Relaxed structures: Y3NiIn3Si2

One point defect at a time was put into Y3NiIn3Si2: Y vacancy; Y-on-In antisite; Si interstitial. The perfect cell has 27 atoms. Its lattice was held, and the atoms relaxed.

Y3NiIn3Si2 (P31m), relaxed in r2SCAN:
{"group": "P31m", "cell": {"a": 7.2, "c": 4.225}, "sites": [["In", "3c", 0, 0.2422, 0.5001], ["Ni", "1a", 0, 0, 0.0002], ["Si", "2b", "1/3", "2/3", 0.4999], ["Y", "3c", 0, 0.5953, 0.9999]]}

Y3NiIn3Si2 (P31m), relaxed in PBEsol:
{"group": "P31m", "cell": {"a": 7.127, "c": 4.179}, "sites": [["In", "3c", 0, 0.2431, 0.5001], ["Ni", "1a", 0, 0, 0.0002], ["Si", "2b", "1/3", "2/3", 0.4999], ["Y", "3c", 0, 0.5944, 0.9999]]}

A neutral Y vacancy in Y3NiIn3Si2 (P31m), 27-atom cell, relaxed in r2SCAN:
26
Lattice="7.2003 0 4.2248 -3.6001 6.2356 4.2248 -3.6001 -6.2356 4.2248" pbc="T T T"
In -0.914 1.583 2.009
In -0.859 -1.49 2.097
In 1.72 -0.001 2.097
Y -2.131 -3.687 4.231
Y 1.464 -2.535 4.215
Y -2.899 -0.026 4.225
Y 4.259 0.002 4.231
Y 1.473 2.498 4.225
Y -2.137 3.701 4.228
Ni 0.022 -0.038 4.258
Si -3.558 -2.067 6.32
In -0.868 1.503 6.313
Si 3.569 2.048 6.32
Si -3.603 2.085 6.332
Si -0.004 4.163 6.332
In 2.692 -4.662 6.44
Si -0.028 -4.192 6.355
Si 3.644 -2.072 6.355
In -0.815 -1.554 6.462
In 1.754 -0.071 6.462
Y -2.932 0.011 8.444
Y 1.457 2.544 8.444
Ni -0.08 0.139 8.469
In -0.834 -1.529 10.465
In 1.741 -0.042 10.465
Ni 0.008 -0.015 12.636

A neutral Y vacancy in Y3NiIn3Si2 (P31m), 27-atom cell, relaxed in PBEsol:
26
Lattice="7.1272 0 4.1789 -3.5636 6.1723 4.1789 -3.5636 -6.1723 4.1789" pbc="T T T"
In -0.908 1.572 1.975
In -0.852 -1.483 2.076
In 1.71 -0.003 2.076
Y -2.092 -3.646 4.187
Y 1.455 -2.521 4.17
Y -2.867 -0.017 4.176
Ni 0.022 -0.038 4.209
Y 4.204 -0.011 4.187
Y 1.448 2.474 4.176
Y -2.111 3.656 4.179
Si -3.526 -2.044 6.242
In -0.864 1.496 6.243
Si 3.533 2.031 6.242
Si -0.021 -4.146 6.297
Si 3.601 -2.054 6.297
Si -3.567 2.063 6.262
Si -0.003 4.12 6.262
In 2.663 -4.612 6.38
In -0.812 -1.541 6.392
In 1.74 -0.067 6.392
Y -2.911 0.013 8.354
Ni -0.081 0.14 8.377
Y 1.444 2.527 8.354
In -0.832 -1.517 10.351
In 1.73 -0.038 10.351
Ni 0.013 -0.022 12.502

A neutral Y-on-In antisite in Y3NiIn3Si2 (P31m), 27-atom cell, relaxed in r2SCAN:
27
Lattice="7.2003 0 4.2248 -3.6001 6.2356 4.2248 -3.6001 -6.2356 4.2248" pbc="T T T"
In -0.909 -1.53 2.11
In 1.78 0.023 2.11
Y -0.841 1.457 2.13
Y -2.06 -3.707 4.222
Y 1.468 -2.542 4.244
Ni 0.049 -0.085 4.248
Y 4.24 -0.069 4.222
Y -2.182 3.78 4.191
Ni -3.58 6.201 4.207
Y -2.961 -0.044 4.252
Y 1.519 2.542 4.252
In -0.889 1.541 6.234
Si -3.612 -2.1 6.341
Si -3.604 2.119 6.311
Si 3.624 2.078 6.341
Si -0.033 4.18 6.311
In 2.717 -4.705 6.429
Si 0.02 -4.166 6.356
Si 3.598 -2.1 6.356
In -0.86 -1.513 6.351
In 1.74 -0.012 6.351
Y -2.886 0.035 8.423
Ni -0.03 0.052 8.444
Y 1.413 2.517 8.423
Y 1.43 -2.477 8.469
In -0.896 -1.5 10.549
In 1.747 0.026 10.549

A neutral Y-on-In antisite in Y3NiIn3Si2 (P31m), 27-atom cell, relaxed in PBEsol:
27
Lattice="7.1272 0 4.1789 -3.5636 6.1723 4.1789 -3.5636 -6.1723 4.1789" pbc="T T T"
In -0.897 -1.522 2.086
In 1.767 0.015 2.086
Y -0.834 1.444 2.106
Y -2.156 3.734 4.144
Y -2.039 -3.663 4.176
Y 1.457 -2.523 4.194
Ni 0.049 -0.085 4.197
Y 4.192 -0.066 4.176
Y -2.929 -0.039 4.204
Y 1.499 2.517 4.204
Ni -3.545 6.14 4.167
In -0.882 1.527 6.168
Si -3.566 2.093 6.24
Si -0.029 4.135 6.24
Si 0.017 -4.121 6.291
Si -3.575 -2.074 6.272
Si 3.56 -2.076 6.291
In -0.856 -1.503 6.286
In 1.73 -0.01 6.286
Si 3.584 2.059 6.272
In 2.687 -4.654 6.357
Y -2.866 0.038 8.333
Y 1.4 2.501 8.333
Y 1.419 -2.457 8.383
Ni -0.032 0.055 8.353
In -0.89 -1.49 10.432
In 1.736 0.026 10.432

A neutral Si interstitial in Y3NiIn3Si2 (P31m), 27-atom cell, relaxed in r2SCAN:
28
Lattice="7.2003 0 4.2248 -3.6001 6.2356 4.2248 -3.6001 -6.2356 4.2248" pbc="T T T"
In 1.757 -0.06 2.109
In -0.902 1.476 2.109
In -0.891 -1.576 2.318
Y 4.142 -0.035 4.212
Y 1.37 2.34 4.167
Y -2.074 3.553 4.212
Ni -3.294 -5.738 4.318
Y -2.044 -3.572 4.285
Y 1.487 -2.571 4.266
Ni -0.027 -0.078 4.262
Y -2.942 -0.014 4.266
Si 3.606 1.975 6.293
Si -0.065 4.094 6.293
Si 0.05 -4.163 6.391
Si -3.603 -2.055 6.391
Si 3.561 -2.1 6.358
In -0.869 -1.538 6.442
In 1.726 -0.054 6.373
In -0.882 1.452 6.373
Si -3.571 2.018 6.358
Si 2.846 4.897 8.248
Y 1.47 2.513 8.449
Y 1.553 -2.591 8.453
Y -2.992 0.033 8.453
Ni 0.04 0.037 8.462
In -0.987 -1.742 10.03
In 1.705 -0.028 10.606
In -0.849 1.447 10.606

A neutral Si interstitial in Y3NiIn3Si2 (P31m), 27-atom cell, relaxed in PBEsol:
28
Lattice="7.1272 0 4.1789 -3.5636 6.1723 4.1789 -3.5636 -6.1723 4.1789" pbc="T T T"
In 1.753 -0.063 2.103
In -0.904 1.471 2.104
In -0.874 -1.545 2.281
Y 1.352 2.309 4.12
Y -2.021 -3.532 4.235
Y 1.475 -2.551 4.22
Ni -0.028 -0.081 4.227
Y -2.919 -0.015 4.22
Y 4.101 -0.02 4.179
Y -2.04 3.525 4.179
Ni -3.272 -5.699 4.292
Si 3.56 1.977 6.241
Si -0.041 4.056 6.241
Si 0.044 -4.12 6.327
Si 3.542 -2.086 6.28
Si -3.562 -2.038 6.327
In 1.721 -0.055 6.302
In -0.88 1.447 6.302
Si -3.55 2.008 6.28
In -0.864 -1.528 6.379
Si 2.804 4.825 8.114
Y 1.554 -2.571 8.362
Y -2.976 0.044 8.362
Ni 0.05 0.055 8.358
Y 1.446 2.472 8.364
In -0.975 -1.721 9.858
In 1.684 -0.043 10.494
In -0.852 1.422 10.494
